Relaxed structures: Mn2FeO3

In Mn2FeO3, every Fe atom was replaced by Co or Ni. Each began in the structure of Mn2FeO3, and the atoms and the lattice relaxed within its symmetry.

Mn2FeO3 (P-3m1), spin-polarized, relaxed in PBE:
{"group": "P-3m1", "cell": {"a": 3.117, "c": 7.541}, "sites": [["Fe", "1b", 0, 0, 0.5], ["Mn", "2d", "1/3", "2/3", 0.1675], ["O", "1a", 0, 0, 0], ["O", "2d", "1/3", "2/3", 0.6659]]}

Mn2CoO3 (P-3m1), spin-polarized, relaxed in PBE:
{"group": "P-3m1", "cell": {"a": 3.123, "c": 7.408}, "sites": [["Co", "1b", 0, 0, 0.5], ["Mn", "2d", "1/3", "2/3", 0.8294], ["O", "1a", 0, 0, 0], ["O", "2d", "1/3", "2/3", 0.3369]]}

Mn2NiO3 (P-3m1), spin-polarized, relaxed in PBE:
{"group": "P-3m1", "cell": {"a": 3.121, "c": 7.288}, "sites": [["Mn", "2d", "1/3", "2/3", 0.1736], ["Ni", "1b", 0, 0, 0.5], ["O", "1a", 0, 0, 0], ["O", "2d", "1/3", "2/3", 0.6617]]}
